MnNiSn (F-43m)

The starting structure is a calculated one from the Open Quantum Materials Database.

Structure relaxed by PBEsol in the program VASP. Also run on that structure: the hybrid HSE06 (VASP). Relaxed separately: the machine-learned potential PET-OMat-S.

Computing times, on virtual CPUs of a shared Intel Xeon server
Method | k-points | One run
PBEsol (VASP) | 11×11×11 | not given
r2SCAN (VASP) | 11×11×11 | not given
MS-PBEl (VASP) | 11×11×11 | not given
HSE06 (VASP) | 10×10×10 | not given
PET-OMat-S | n/a | under 1 s on 1 CPU
PBEsol+DMFT (w2dynamics) | 18×18×18 | 9.3 min on 8 CPUs
One run is the wall time to compute the 3-atom cell from scratch, at fixed geometry with those k-points, plus any analysis of its bands, orbitals and charges, which differs between methods. HSE06 (VASP) takes its exact exchange from every second k-point along each axis. DMFT's k-points and times are for primitive cells, which can have fewer atoms, and one run covers its bands and all the iterations of its loop.

The formation energy's elemental references include antiferromagnetic fcc Mn. HSE06 tends to make a metal's bands too wide and its moments too large, so a GGA is often nearer to measurement. The density of states is a broadened average over interpolated bands, and can be 20% or more from the value at the Fermi level itself. Bulk MnNiSn was computed with parallel spins. At its relaxed geometry under PBEsol, the lower of two antiparallel starts ends about 155 meV per magnetic atom higher, and no other order was tried.

Cubic, F-43m (No. 216), with a = 5.788 Å
Mn 4a (0, 0, 0)
Ni 4c (1/4, 1/4, 1/4)
Sn 4b (0, 0, 1/2)

At 0 K, PBEsol finds no imaginary vibration at the zone centre.

Property | Method and value
Formation energy (eV/atom) | PBEsol gives −0.064, PET-OMat-S gives −0.098
Spin moment per atom (μB) | PBEsol gives 1.07, HSE06 gives 1.31
Volume per atom (Å³) | PBEsol gives 16.16, PET-OMat-S gives 17.02
Bulk modulus (GPa) | PBEsol gives 111, PET-OMat-S gives 94
Density of states at E_F (states/eV per atom) | PBEsol gives 0.56, HSE06 gives 0.44
Shear modulus (GPa) | PBEsol gives 44, PET-OMat-S gives 33

It has no band gap in PBEsol, and the states at the Fermi level are mainly Mn d and Ni d. It has none in HSE06 either. Local-orbital LDA in the program SIESTA disagrees on the formation energy, giving 0.096 eV/atom. RPA@PBEsol in the program VASP has no result, as its orbitals don't settle in one state in all of its runs. Dynamical mean-field theory (PBEsol+DMFT in w2dynamics; U = 6 eV and J = 0.76 eV on Mn d; U = 8.5 eV and J = 0.93 eV on Ni d) describes the paramagnet at 600 K. Such results depend on U and J. The paramagnet is a bad metal, in which d electrons of Mn scatter too strongly to form quasiparticles, so it has no mass enhancement. It has unscreened d moments of up to 3.5 μB.